Relaxed structures: WMoS3Se

In WMoS3Se, one S atom in 12 (site 3 of 3) was replaced by Cl, Br or Sb. All runs used one cell of 24 atoms, in which the atoms and the lattice relaxed.

WMoS3Se (Pmc21), relaxed in r2SCAN+D3(BJ):
{"group": "Pmc2_1", "cell": {"a": 3.203, "b": 5.54, "c": 12.574}, "sites": [["Mo", "2b", 0.5, 0.1708, 0.2478], ["S", "2a", 0, 0.3343, 0.3707], ["S", "2a", 0, 0.3344, 0.1241], ["S", "2b", 0.5, 0.167, 0.6264], ["Se", "2b", 0.5, 0.1658, 0.8833], ["W", "2a", 0, 0.3366, 0.7477]]}

WMoS3Se (Pmc21), relaxed in rVV10:
{"group": "Pmc2_1", "cell": {"a": 3.251, "b": 5.623, "c": 12.666}, "sites": [["Mo", "2a", 0, 0.1711, 0.2476], ["S", "2a", 0, 0.1667, 0.6255], ["S", "2b", 0.5, 0.3344, 0.3715], ["S", "2b", 0.5, 0.3345, 0.123], ["Se", "2a", 0, 0.1654, 0.8849], ["W", "2b", 0.5, 0.3366, 0.7475]]}

Cl substituting for S (site 3 of 3) in WMoS3Se (Pmc21), 1 in 12, relaxed in r2SCAN+D3(BJ):
24
Lattice="-3.2133 5.5362 0.0083 -3.2133 -5.5362 -0.0083 3.2133 0.0187 12.6" pbc="T T T"
Cl -3.213 -3.651 1.442
S -3.213 1.883 1.545
S -4.817 -0.909 1.626
S -1.61 -0.909 1.626
W -3.213 -1.832 3.137
Mo -4.749 0.967 3.14
Mo -1.678 0.967 3.14
W -3.213 3.665 3.143
S 0 1.835 4.637
S -3.213 1.851 4.717
Se -1.615 -0.907 4.838
Se -1.598 4.629 4.846
S -1.607 -4.604 7.889
S -3.213 -1.845 7.86
S 0 -1.844 7.863
S -1.606 0.932 7.898
W 0 -3.669 9.414
Mo -1.608 -0.943 9.418
Mo 1.608 -0.943 9.418
W 0 1.87 9.423
S 0 -1.848 10.963
S 0 3.689 10.973
Se -1.606 0.92 11.123
Se 1.606 0.92 11.123

Cl substituting for S (site 3 of 3) in WMoS3Se (Pmc21), 1 in 12, relaxed in rVV10:
24
Lattice="-3.2603 5.6173 0.0104 -3.2603 -5.6173 -0.0104 3.2603 0.0235 12.6863" pbc="T T T"
Cl -3.26 -3.685 1.41
S -3.26 1.909 1.548
S -4.89 -0.916 1.624
S -1.631 -0.916 1.624
W -3.26 -1.856 3.156
Mo -4.827 0.984 3.166
Mo -1.694 0.984 3.166
W -3.26 3.72 3.165
S 0 1.87 4.682
S -3.26 1.877 4.761
Se -1.639 -0.919 4.895
Se -1.621 4.698 4.905
S -1.631 -4.671 7.928
S -3.26 -1.871 7.898
S 0 -1.87 7.9
S -1.63 0.947 7.938
W 0 -3.721 9.474
Mo -1.631 -0.958 9.479
Mo 1.631 -0.958 9.479
W 0 1.899 9.486
S 0 -1.875 11.048
S 0 3.743 11.061
Se -1.629 0.932 11.221
Se 1.629 0.932 11.221

Br substituting for S (site 3 of 3) in WMoS3Se (Pmc21), 1 in 12, relaxed in r2SCAN+D3(BJ):
24
Lattice="-3.2163 5.5495 0.0236 -3.2163 -5.5495 -0.0236 3.2163 0.0526 12.7055" pbc="T T T"
Br -3.216 -3.633 1.33
S -3.216 1.921 1.61
S -4.82 -0.878 1.686
S -1.613 -0.878 1.686
W -3.216 -1.8 3.194
Mo -4.749 0.991 3.203
Mo -1.684 0.991 3.203
W -3.216 3.704 3.212
S 0 1.866 4.686
S -3.216 1.884 4.784
Se -1.615 -0.888 4.899
Se -1.601 4.662 4.923
S -1.608 -4.604 7.938
S -3.216 -1.839 7.914
S 0 -1.84 7.918
S -1.608 0.945 7.962
W 0 -3.671 9.465
Mo -1.609 -0.94 9.473
Mo 1.609 -0.94 9.473
W 0 1.882 9.486
S 0 -1.848 11.014
S 0 3.7 11.041
Se -1.603 0.921 11.183
Se 1.603 0.921 11.183

Br substituting for S (site 3 of 3) in WMoS3Se (Pmc21), 1 in 12, relaxed in rVV10:
24
Lattice="-3.2641 5.6298 0.0288 -3.2641 -5.6298 -0.0288 3.2641 0.0649 12.8015" pbc="T T T"
Br -3.264 -3.66 1.293
S -3.264 1.949 1.626
S -4.895 -0.879 1.688
S -1.633 -0.879 1.688
W -3.264 -1.819 3.217
Mo -4.833 1.012 3.235
Mo -1.695 1.012 3.235
W -3.264 3.765 3.242
S 0 1.906 4.74
S -3.264 1.913 4.832
Se -1.639 -0.895 4.96
Se -1.626 4.735 4.989
S -1.632 -4.666 7.979
S -3.264 -1.861 7.955
S 0 -1.862 7.96
S -1.632 0.964 8.007
W 0 -3.72 9.529
Mo -1.634 -0.952 9.539
Mo 1.634 -0.952 9.539
W 0 1.914 9.555
S 0 -1.872 11.101
S 0 3.755 11.137
Se -1.626 0.935 11.286
Se 1.626 0.935 11.286

Sb substituting for S (site 3 of 3) in WMoS3Se (Pmc21), 1 in 12, spin-polarized, relaxed in r2SCAN+D3(BJ):
24
Lattice="-3.2159 5.5621 0.0432 -3.2159 -5.5621 -0.0432 3.2159 0.0965 12.8641" pbc="T T T"
Sb -3.216 -3.621 1.223
S -4.826 -0.847 1.781
S -1.606 -0.847 1.781
S -3.216 1.954 1.75
W -3.216 -1.793 3.295
Mo -4.816 1.03 3.304
Mo -1.616 1.03 3.304
W -3.216 3.756 3.32
S 0 1.919 4.819
S -3.216 1.932 4.855
Se -1.6 -0.86 4.991
Se -1.616 4.702 5.034
S -1.605 -4.597 7.998
S -3.216 -1.827 7.983
S 0 -1.831 7.988
S -1.611 0.965 8.042
W 0 -3.668 9.533
Mo -1.61 -0.93 9.54
Mo 1.61 -0.93 9.54
W 0 1.897 9.565
S 0 -1.84 11.073
S 0 3.713 11.125
Se -1.6 0.925 11.262
Se 1.6 0.925 11.262

Sb substituting for S (site 3 of 3) in WMoS3Se (Pmc21), 1 in 12, spin-polarized, relaxed in rVV10:
24
Lattice="-3.2635 5.6467 0.051 -3.2635 -5.6467 -0.051 3.2635 0.1151 12.9695" pbc="T T T"
Sb -3.263 -3.661 1.209
S -4.898 -0.847 1.786
S -1.629 -0.847 1.786
S -3.263 1.992 1.759
W -3.263 -1.811 3.32
Mo -4.887 1.053 3.337
Mo -1.64 1.053 3.337
W -3.263 3.822 3.352
S -3.263 1.968 4.911
S 0 1.956 4.873
Se -1.623 -0.867 5.054
Se -1.64 4.78 5.105
S -1.629 -4.657 8.043
S -3.263 -1.845 8.03
S 0 -1.849 8.035
S -1.635 0.99 8.094
W 0 -3.714 9.602
Mo -1.634 -0.936 9.611
Mo 1.634 -0.936 9.611
W 0 1.935 9.64
S 0 -1.861 11.166
S 0 3.776 11.227
Se -1.622 0.943 11.373
Se 1.622 0.943 11.373
